Relaxed structures: PbCdSSe

Films of PbCdSSe with (11-20) faces were cut to different thicknesses. Each has the bulk's composition, and bare surfaces. Indices refer to the conventional cell of the ordered crystal (R3m). The in-plane lattice was held at the bulk's, and all atoms relaxed.

PbCdSSe (R3m), relaxed in PBEsol:
{"group": "R3m", "cell": {"a": 4.091, "c": 22.947}, "sites": [["Cd", "3a", 0, 0, 0.102], ["Pb", "3a", 0, 0, 0.953], ["S", "3a", 0, 0, 0.3938], ["Se", "3a", 0, 0, 0.2172]]}

The (11-20) surface of PbCdSSe (R3m), 4.2 Å film, relaxed in PBEsol:
8
Lattice="8.0065 -0.0053 0 -2.0859 6.7719 0 0 0 15.0858" pbc="T T F"
Se 2.198 1.682 6.459
Pb 0.025 3.574 6.526
S 6.567 1.248 7.074
Cd 4.456 2.519 7.243
Cd 3.413 5.905 7.843
S 5.525 4.634 8.012
Pb 1.068 0.188 8.56
Se 1.155 5.068 8.627

The (11-20) surface of PbCdSSe (R3m), 6.3 Å film, relaxed in PBEsol:
12
Lattice="8.0065 -0.0053 0 -2.0859 6.7719 0 0 0 17.1717" pbc="T T F"
Se 2.193 1.645 6.292
Pb 0.076 3.42 6.445
S 6.455 1.212 6.641
Cd 4.431 2.578 7.014
Pb 1.205 0.235 8.586
S 5.195 4.378 8.586
Se 1.255 5.092 8.586
Cd 3.689 6.428 8.586
Cd 4.431 2.578 10.158
S 6.455 1.212 10.531
Pb 0.076 3.42 10.727
Se 2.193 1.645 10.88

The (11-20) surface of PbCdSSe (R3m), 8.3 Å film, relaxed in PBEsol:
16
Lattice="8.0065 -0.0053 0 -2.0859 6.7719 0 0 0 19.2575" pbc="T T F"
Se 2.132 1.661 6.248
Pb -0.014 3.44 6.516
S 6.47 1.198 6.815
Cd 4.345 2.465 7.156
Pb 1.2 0.258 8.519
S 5.266 4.313 8.502
Se 1.29 5.16 8.562
Cd 3.719 6.324 8.645
Cd 4.762 2.938 10.612
Se 2.333 1.774 10.695
Pb 0.157 3.644 10.739
S 6.309 0.927 10.755
Cd 3.302 5.851 12.101
S 5.427 4.584 12.443
Pb 1.029 0.054 12.741
Se 1.089 5.047 13.01

The (11-20) surface of PbCdSSe (R3m), 10.4 Å film, relaxed in PBEsol:
20
Lattice="8.0065 -0.0053 0 -2.0859 6.7719 0 0 0 21.3434" pbc="T T F"
Se 2.134 1.65 6.297
Pb -0.049 3.384 6.448
S 6.449 1.154 6.83
Cd 4.347 2.441 7.245
Se 1.205 5.169 8.457
Pb 1.113 0.294 8.562
S 5.282 4.318 8.565
Cd 3.626 6.247 8.663
S 6.321 0.858 10.672
Se 2.407 1.863 10.672
Cd 4.871 2.948 10.672
Pb 0.246 3.674 10.672
Cd 3.626 6.247 12.68
Pb 1.113 0.294 12.782
S 5.282 4.318 12.779
Se 1.205 5.169 12.887
Cd 4.347 2.441 14.098
S 6.449 1.154 14.514
Pb -0.049 3.384 14.895
Se 2.134 1.65 15.046
